Relaxed structures: TiHf5C5N

One point defect at a time was put into TiHf5C5N: C interstitial; N interstitial; H interstitial. The perfect cell has 24 atoms. Its lattice was held, and the atoms relaxed.

TiHf5C5N (P2/m), relaxed in r2SCAN:
{"group": "P2/m", "cell": {"a": 5.607, "b": 3.241, "c": 7.917, "beta": 90.05}, "sites": [["C", "1h", 0.5, 0.5, 0.5], ["C", "2m", 0.3276, 0, 0.1656], ["C", "2n", 0.161, 0.5, 0.8371], ["Hf", "1e", 0.5, 0.5, 0], ["Hf", "2m", 0.3325, 0, 0.6698], ["Hf", "2n", 0.1667, 0.5, 0.3278], ["N", "1c", 0, 0, 0.5], ["Ti", "1a", 0, 0, 0]]}

TiHf5C5N (P2/m), relaxed in PBEsol:
{"group": "P2/m", "cell": {"a": 5.569, "b": 3.218, "c": 7.863, "beta": 90.05}, "sites": [["C", "1h", 0.5, 0.5, 0.5], ["C", "2m", 0.3272, 0, 0.165], ["C", "2n", 0.1606, 0.5, 0.838], ["Hf", "1e", 0.5, 0.5, 0], ["Hf", "2m", 0.3324, 0, 0.67], ["Hf", "2n", 0.1664, 0.5, 0.3286], ["N", "1c", 0, 0, 0.5], ["Ti", "1a", 0, 0, 0]]}

A neutral C interstitial in TiHf5C5N (P2/m), 24-atom cell, relaxed in r2SCAN:
25
Lattice="-5.6072 3.2407 -0.0025 5.6072 3.2407 0.0025 -0.0036 -3.2407 -7.9173" pbc="T T T"
Ti -0.036 0.009 -7.871
Hf -2.823 1.607 -7.86
Hf 2.772 1.572 -7.833
Ti -0.059 3.143 -7.545
C -1.858 -0.018 -6.56
C 0.889 -1.669 -6.544
C 3.718 -0.016 -6.521
C 0.917 1.583 -6.541
Hf 1.841 -0.028 -5.25
Hf -3.712 0.004 -5.248
Hf -0.958 1.567 -5.234
Hf 4.666 1.623 -5.242
N -0.018 -0.02 -4.051
C -2.815 1.604 -3.881
C 2.84 1.609 -3.915
N -0.025 3.276 -3.903
Hf 1.022 1.809 -2.707
Hf -1.88 3.239 -2.61
Hf 3.799 3.223 -2.558
Hf 0.887 4.908 -2.553
C 0.196 0.332 -1.499
C 1.847 3.258 -1.274
C -0.734 1.501 -1.208
C -3.934 3.328 -1.244
C -0.987 4.684 -1.187

A neutral C interstitial in TiHf5C5N (P2/m), 24-atom cell, relaxed in PBEsol:
25
Lattice="-5.5685 3.218 -0.0024 5.5685 3.218 0.0024 -0.0034 -3.218 -7.8635" pbc="T T T"
Ti -0.025 0.009 -7.808
Hf -2.804 1.6 -7.805
Hf 2.759 1.568 -7.786
Ti -0.063 3.118 -7.483
C 0.881 -1.648 -6.511
C -1.84 -0.017 -6.523
C 3.692 -0.014 -6.476
C 0.91 1.568 -6.502
Hf -3.688 0.003 -5.215
Hf 1.831 -0.025 -5.211
Hf -0.95 1.561 -5.191
Hf 4.635 1.614 -5.202
N -0.013 -0.014 -4.009
C -2.797 1.594 -3.857
C 2.823 1.596 -3.892
N -0.028 3.255 -3.879
Hf 1.009 1.787 -2.703
Hf -1.864 3.216 -2.584
Hf 0.886 4.86 -2.551
Hf 3.758 3.197 -2.549
C 0.191 0.32 -1.488
C 1.827 3.229 -1.262
C -0.727 1.475 -1.193
C -3.918 3.299 -1.231
C -0.965 4.683 -1.177

A neutral N interstitial in TiHf5C5N (P2/m), 24-atom cell, relaxed in r2SCAN:
25
Lattice="-5.6072 3.2407 -0.0025 5.6072 3.2407 0.0025 -0.0036 -3.2407 -7.9173" pbc="T T T"
Ti 0.095 -2.989 -7.881
C 0.947 -1.522 -6.652
C -1.825 0.034 -6.697
C 0.929 1.652 -6.66
C 3.75 0.066 -6.618
Hf -0.949 -1.602 -5.375
Hf -3.76 0.004 -5.387
Hf 1.859 0.038 -5.398
Hf -0.93 1.644 -5.419
C -2.854 1.558 -4.051
N -0.012 3.231 -4.066
N -0.03 0 -3.994
C 2.786 1.637 -4.025
Hf -1.986 3.11 -2.822
Hf -1.911 0.032 -2.725
Hf -4.676 1.629 -2.668
Hf 0.922 1.635 -2.682
N -1.073 4.446 -1.683
C -0.906 1.647 -1.358
C -3.744 3.288 -1.394
C 1.839 3.261 -1.385
C -0.637 5.322 -0.917
Hf 2.801 1.647 -0.062
Hf -2.798 1.656 -0.065
Ti 0.038 3.199 -0.014

A neutral N interstitial in TiHf5C5N (P2/m), 24-atom cell, relaxed in PBEsol:
25
Lattice="-5.5685 3.218 -0.0024 5.5685 3.218 0.0024 -0.0034 -3.218 -7.8635" pbc="T T T"
Ti 0.1 -2.946 -7.817
C -1.812 0.032 -6.656
C 0.939 -1.508 -6.605
C 3.732 0.063 -6.591
C 0.915 1.643 -6.633
Hf -3.733 0.003 -5.355
Hf 1.846 0.038 -5.36
Hf -0.925 1.63 -5.374
Hf -0.938 -1.586 -5.332
N -0.027 0.003 -3.974
C -2.835 1.545 -4.033
C 2.769 1.624 -3.998
N -0.014 3.212 -4.032
Hf -1.972 3.085 -2.808
Hf -1.894 0.028 -2.703
Hf -4.642 1.61 -2.671
Hf 0.914 1.623 -2.671
N -1.072 4.399 -1.639
C 1.824 3.238 -1.373
C -3.729 3.26 -1.38
C -0.899 1.634 -1.344
C -0.618 5.287 -0.898
Hf -2.782 1.643 -0.068
Hf 2.779 1.636 -0.06
Ti 0.035 3.183 -0.014

A neutral H interstitial in TiHf5C5N (P2/m), 24-atom cell, relaxed in r2SCAN:
25
Lattice="-5.6072 3.2407 -0.0025 5.6072 3.2407 0.0025 -0.0036 -3.2407 -7.9173" pbc="T T T"
Ti -0.027 -3.128 -7.849
C 0.84 -1.588 -6.665
C -1.895 0.035 -6.653
C 0.844 1.659 -6.668
C 3.715 0.035 -6.645
Hf -1.003 -1.581 -5.354
Hf -3.798 0.019 -5.356
Hf 1.804 0.035 -5.358
Hf -0.991 1.651 -5.374
N -0.065 0.023 -4.001
C -2.87 1.641 -4.009
C 2.739 1.648 -4.005
N -0.061 3.267 -4.003
Hf -1.973 0.044 -2.702
Hf -4.691 1.615 -2.684
Hf -1.934 3.258 -2.678
Hf 0.867 1.631 -2.638
H 5.151 2.56 -1.548
C -3.821 3.269 -1.361
C 1.781 3.267 -1.362
C -0.963 1.655 -1.33
C -0.991 4.821 -1.343
Hf -2.859 1.655 -0.05
Hf 2.739 1.655 -0.036
Ti -0.05 3.259 -0.034

A neutral H interstitial in TiHf5C5N (P2/m), 24-atom cell, relaxed in PBEsol:
25
Lattice="-5.5685 3.218 -0.0024 5.5685 3.218 0.0024 -0.0034 -3.218 -7.8635" pbc="T T T"
Ti -0.032 -3.119 -7.801
C 0.832 -1.577 -6.623
C -1.881 0.033 -6.612
C 3.689 0.033 -6.602
C 0.835 1.644 -6.63
Hf -0.994 -1.572 -5.312
Hf -3.774 0.02 -5.32
Hf 1.791 0.033 -5.32
Hf -0.984 1.638 -5.329
N -0.065 0.023 -3.974
C -2.849 1.63 -3.985
C 2.718 1.635 -3.977
N -0.061 3.242 -3.976
Hf -1.958 0.042 -2.679
Hf -4.662 1.603 -2.671
Hf -1.92 3.236 -2.655
Hf 0.859 1.621 -2.627
H 5.136 2.575 -1.559
C -0.956 1.64 -1.314
C -3.8 3.244 -1.346
C 1.764 3.242 -1.346
C -0.977 4.797 -1.323
Hf -2.841 1.641 -0.048
Hf 2.719 1.642 -0.035
Ti -0.05 3.236 -0.033
